Computed properties of NbMo (Imma)

NbMo was derived from WMo (C2/m; itself made from Mo by substitution) by replacing W by Nb.

How was it computed?
We optimised the atoms and lattice with plane-wave PBE in VASP, keeping the symmetry. For comparison we relaxed it with the machine-learned potential PET-MAD-S 1.6.

Computing times, on virtual CPUs of a shared server
Method | k-points | One run
PBE (VASP) | 13×13×13 | not given
r2SCAN (GPAW) | 13×13×13 | 9 min on 8 CPUs
PET-MAD-S 1.6 | n/a | under 1 s on 1 CPU
One run is the wall time to compute the 4-atom cell from scratch, at fixed geometry with those k-points, plus any analysis of its bands, orbitals and charges, which differs between methods.

The plasma energy is the unscreened one, from the bands' slopes on the Fermi surface, which was sampled on a fine grid of its own, and not on the k-mesh. It is not the plasmon's energy, which is shifted by transitions between bands. Among metals that have been measured, Drude fits to optical data mostly come within 10% of such values for simple and noble metals. They are up to about 40% lower for transition metals and their compounds, and lower still for strongly correlated ones. The mean over directions is a root mean square. The product ρλ of resistivity and mean free path follows from the Fermi surface alone, which was sampled on a fine grid of its own, and not on the k-mesh. It assumes one mean free path λ for all electrons, and gives neither ρ nor λ by itself. The smaller it is, the less resistivity a thin film's or wire's surfaces add. As a guide to real films it is rough: among metals that have been measured, fits to resistivity against thickness match it for some, and are larger for most, at times tenfold. The mean over directions is a harmonic one.

Where are the atoms?
The crystal is orthorhombic (Imma). Its primitive cell in extended XYZ format, in Å:
4
Lattice="5.0953 -1.6129 -0.5811 5.0953 1.6129 -0.5811 -1.5348 0 4.2719" pbc="T T T"
Mo 5.063 0 3.025
Mo 3.593 0 0.085
Nb 0.662 0 1.444
Nb 7.994 0 1.666

What does the calculation predict?
Formation energy (eV/atom): PBE gives −0.118, PET-MAD-S 1.6 gives −0.084
Volume per atom (Å³): PBE gives 16.83, PET-MAD-S 1.6 gives 16.93
Drude plasma energy (mean over directions), in eV: PBE gives 7.22
Resistivity times mean free path, ρλ (mean over directions), in 10⁻¹⁶ Ω m²: PBE gives 7.52

It has no band gap in PBE, and the states at the Fermi level are mainly Nb d and Mo d.

What has been measured?
A sample of this composition has been made, with a cell that fits Im-3m (Goud, 2023).

What is known of its stability?
At 0 K, PBE finds no imaginary vibration at the zone centre.